BaCa2LaCu (P4/mmm)

BaCa2LaCu was derived from BaCa2LaNi (P4/mmm) by replacing Ni by Cu.

Method
The geometry is from r2SCAN (our DFT code, 500 eV cutoff) under symmetry constraints. Values from PBEsol (our DFT code) follow a separate relaxation.

Computing times, on virtual CPUs of a shared AMD EPYC server
Method | k-points | One run
r2SCAN (our DFT code) | 7×7×8 | 59 s on 1 CPU
PBEsol (our DFT code) | 7×7×8 | 43 s on 1 CPU
MS-B86bl (VASP) | 7×7×8 | not given
r2SCAN+rVV10 (our DFT code) | 7×7×8 | 41 s on 1 CPU
HSE06 (our DFT code) | 6×6×7 | 51 s on 6 CPUs
One run is the wall time to compute the 5-atom cell from scratch, at fixed geometry with those k-points, plus any analysis of its bands, orbitals and charges, which differs between methods.

The plasma energy is the unscreened one, from the bands' slopes on the Fermi surface, which was sampled on a fine grid of its own, and not on the k-mesh. It is not the plasmon's energy, which is shifted by transitions between bands. Among metals that have been measured, Drude fits to optical data mostly come within 10% of such values for simple and noble metals. They are up to about 40% lower for transition metals and their compounds, and lower still for strongly correlated ones. The mean over directions is a root mean square. The product ρλ of resistivity and mean free path follows from the Fermi surface alone, which was sampled on a fine grid of its own, and not on the k-mesh. It assumes one mean free path λ for all electrons, and gives neither ρ nor λ by itself. The smaller it is, the less resistivity a thin film's or wire's surfaces add. As a guide to real films it is rough: among metals that have been measured, fits to resistivity against thickness match it for some, and are larger for most, at times tenfold. The mean over directions is a harmonic one, and can be far from the value in any one direction: here the values in the basal plane and along c differ by a factor of up to 1.8.

Structure
data_BaCa2LaCu
_symmetry_space_group_name_H-M 'P4/mmm'
_symmetry_Int_Tables_number 123
_cell_length_a 5.939
_cell_length_b 5.939
_cell_length_c 5.614
_cell_angle_alpha 90
_cell_angle_beta 90
_cell_angle_gamma 90
loop_
_atom_site_label
_atom_site_fract_x
_atom_site_fract_y
_atom_site_fract_z
Ca1 0 0.5 0.5
Cu1 0.5 0.5 0.5
Ba1 0 0 0
La1 0.5 0.5 0

Properties
Method | Formation energy (eV/atom) | Volume per atom (Å³) | Drude plasma energy (mean over directions), in eV | Resistivity times mean free path, ρλ (mean over directions), in 10⁻¹⁶ Ω m²
r2SCAN | 0.027 | 39.61 | 2.36 | 25.5
PBEsol | 0.052 | 37.42 | 2.37 | 23.6

It has no band gap in r2SCAN. It has none in HSE06 either.

Stability
At 0 K, PBEsol finds an imaginary vibration in a supercell of 40 atoms, which may only come from too few k-points. In r2SCAN it is unstable against its elements.